Orthorhombic HfTi2N2 from first principles

The starting structure is a calculated one from the Alexandria database (agm005960272).

Structure relaxed by r2SCAN in our DFT code. Relaxed separately: the hybrid HSE06 (our DFT code).

Computing times, on virtual CPUs of a shared AMD EPYC server
Method | k-points | One run
r2SCAN (our DFT code) | 12×12×12 | 54 s on 1 CPU
MS-B86bl (VASP) | 12×12×12 | not given
r2SCAN+rVV10 (VASP) | 12×12×12 | not given
HSE06 (our DFT code) | 10×10×10 | 41 s on 6 CPUs
HISS+SOC (our DFT code) | 10×10×10 | 2.5 min on 16 CPUs
PBEsol+DMFT (w2dynamics) | 12×12×12 | not given
One run is the wall time to compute the 5-atom cell from scratch, at fixed geometry with those k-points, plus any analysis of its bands, orbitals and charges, which differs between methods. DMFT's k-points and times are for primitive cells, which can have fewer atoms, and one run covers its bands and all the iterations of its loop.

The plasma energy is the unscreened one, from the bands' slopes on the Fermi surface, which was sampled on a fine grid of its own, and not on the k-mesh. It is not the plasmon's energy, which is shifted by transitions between bands. Among metals that have been measured, Drude fits to optical data mostly come within 10% of such values for simple and noble metals. They are up to about 40% lower for transition metals and their compounds, and lower still for strongly correlated ones. The mean over directions is a root mean square. Spin-orbit coupling can matter with Hf: in tests on metals with 5d elements, it lowered the plasma energy by 5% typically and 17% at most. The resistivity is only the part that phonons cause in a perfect, ordered crystal, by the Boltzmann equation with harmonic phonons and no thermal expansion. In tests, half of 74 compounds measured 1.1 to 2 times r2SCAN's value, or 1.2 to 2.1 times PBEsol's, in part from their defects. A quarter measured more, carbides often several times as much, and a few about a third less than was computed. Spin-orbit coupling is left out, and can matter with Hf: in tests with Ta, W, Re, Ir and Pt, leaving it out put the resistivity 4 to 36% low. The mean over directions is the inverse of the mean conductivity, and is near a polycrystal's value. HSE06 tends to make a metal's bands too wide and its moments too large, so a GGA is often nearer to measurement.

Property | Method and value
Formation energy (eV/atom) | r2SCAN gives −1.682, HSE06 gives −1.616
Volume per atom (Å³) | r2SCAN gives 12.30, HSE06 gives 12.20
Resistivity from phonons at 300 K (mean over directions), in μΩ cm | r2SCAN gives 22.4
Drude plasma energy (mean over directions), in eV | r2SCAN gives 4.08

It has no band gap in r2SCAN, and the states at the Fermi level are mainly Ti d. It has none in HSE06 or HISS+SOC either. Local-orbital LDA in the program SIESTA disagrees on the formation energy, giving −2.111 eV/atom. Dynamical mean-field theory (PBEsol+DMFT in w2dynamics; U = 4.6 eV and J = 0.57 eV on Ti d; a static U of 6 eV on N p) describes the paramagnet at 600 K. Such results depend on U and J, and some true Mott insulators stay metals. The paramagnet is a Fermi liquid. It has a mass enhancement of 1.1 and no large unscreened d moment.

At 0 K, r2SCAN finds no imaginary vibration in a supercell of 320 atoms.

The crystal is orthorhombic (Immm). Its primitive cell in POSCAR format:
HfTi2N2
1.0
-3.1159 0 0
0 4.1077 0
1.558 -2.0538 -4.806
N Ti Hf
2 2 1
Direct
0.335 0.835 0.67
0.665 0.165 0.33
0.6888 0.6888 0.3776
0.3112 0.3112 0.6224
0 0 0